Tetragonal YZr2Ir2 from first principles

This crystal was modelled from YTa2Ir2 (I4/mmm) by replacing Ta by Zr.

We optimised the atoms and lattice with plane-wave r2SCAN in our DFT code, keeping the symmetry. For comparison we relaxed it with PBEsol (our DFT code).

Computing times, on virtual CPUs of a shared AMD EPYC server
Method | k-points | One run
r2SCAN (our DFT code) | 9×9×9 | 44 s on 1 CPU
PBEsol (our DFT code) | 9×9×9 | 22 s on 1 CPU
rMS-RPBEl (VASP) | 9×9×9 | not given
SCAN (GPAW) | 9×9×9 | not given
HSE06 (our DFT code) | 7×7×7 | 43 s on 4 CPUs
One run is the wall time to compute the 5-atom cell from scratch, at fixed geometry with those k-points, plus any analysis of its bands, orbitals and charges, which differs between methods.

The plasma energy is the unscreened one, from the bands' slopes on the Fermi surface, which was sampled on a fine grid of its own, and not on the k-mesh. It is not the plasmon's energy, which is shifted by transitions between bands. Among metals that have been measured, Drude fits to optical data mostly come within 10% of such values for simple and noble metals. They are up to about 40% lower for transition metals and their compounds, and lower still for strongly correlated ones. The mean over directions is a root mean square. Spin-orbit coupling can matter with Ir: in tests on metals with 5d elements, it lowered the plasma energy by 5% typically and 17% at most. The resistivity is only the part that phonons cause in a perfect, ordered crystal, by the Boltzmann equation with harmonic phonons and no thermal expansion. In tests, half of 74 compounds measured 1.1 to 2 times r2SCAN's value, or 1.2 to 2.1 times PBEsol's, in part from their defects. A quarter measured more, carbides often several times as much, and a few about a third less than was computed. Spin-orbit coupling is left out, and can matter with Ir: in tests with Ta, W, Re, Ir and Pt, leaving it out put the resistivity 4 to 36% low. The mean over directions is the inverse of the mean conductivity, and is near a polycrystal's value.

The crystal is tetragonal (I4/mmm). Its primitive cell in POSCAR format:
YZr2Ir2
1.0
-4.501 0 0
0 4.501 0
2.2505 -2.2505 -5.4563
Y Zr Ir
1 2 2
Direct
0 0 0
0.75 0.25 0.5
0.25 0.75 0.5
0.6154 0.6154 0.2308
0.3846 0.3846 0.7692

At 0 K, r2SCAN finds no imaginary vibration in a supercell of 135 atoms.

Property | r2SCAN | PBEsol
Formation energy (eV/atom) | −0.848 | −0.709
Volume per atom (Å³) | 22.11 | 21.58
Resistivity from phonons at 300 K (mean over directions), in μΩ cm | 35.6 | 42.8
Drude plasma energy (mean over directions), in eV | 3.47 | 3.33

It has no band gap in r2SCAN. It has none in HSE06 either.